Computed properties of AuIn8Sb (C222)

AuIn8Sb was derived from AuSn8Sb (C222; itself made from AuSn4 by substitution) by replacing Sn by In.

Method
PBE: plane-wave DFT (VASP), gave the structure
SevenNet-l3i5: machine-learned potential, relaxed for itself

Computing times, on virtual CPUs of a shared server
Method | k-points | One run
PBE (VASP) | 6×6×5 | 4 min on 2 CPUs
SevenNet-l3i5 | n/a | under 1 s on 1 CPU
One run is the wall time to compute the 10-atom cell from scratch, at fixed geometry with those k-points, plus any analysis of its bands, orbitals and charges, which differs between methods.

The density of states is a broadened average over interpolated bands, and can be 20% or more from the value at the Fermi level itself.

Properties
Formation energy (eV/atom): PBE gives −0.047, SevenNet-l3i5 gives −0.071
Volume per atom (Å³): PBE gives 27.56, SevenNet-l3i5 gives 27.52
Density of states at E_F (states/eV per atom): PBE gives 0.48
Highest phonon at Γ (cm⁻¹): SevenNet-l3i5 gives 118

It has no band gap in PBE, and the states at the Fermi level are mainly In p and In s. Local-orbital PBEsol in the program SIESTA disagrees on the highest TO phonon at Γ, giving 148 cm⁻¹.

Stability
At 0 K, local-orbital PBEsol in the program SIESTA finds no imaginary vibration at the zone centre, though SevenNet-l3i5 finds almost no stiffness against one strain.

Structure
The crystal is orthorhombic (C222). Its primitive cell in extended XYZ format, in Å:
10
Lattice="-3.6677 -5.8888 0 6.9335 -0.2376 0 0 0 6.6082" pbc="T T T"
In -0.313 -3.014 5.431
In 3.579 -3.112 5.431
In 1.308 -5.802 4.255
In 0.589 -4.706 1.178
In 4.087 -4.32 2.353
In 2.677 -1.42 1.178
In -0.822 -1.806 2.353
In 1.958 -0.325 4.255
Sb 0 0 0
Au 1.633 -3.063 3.304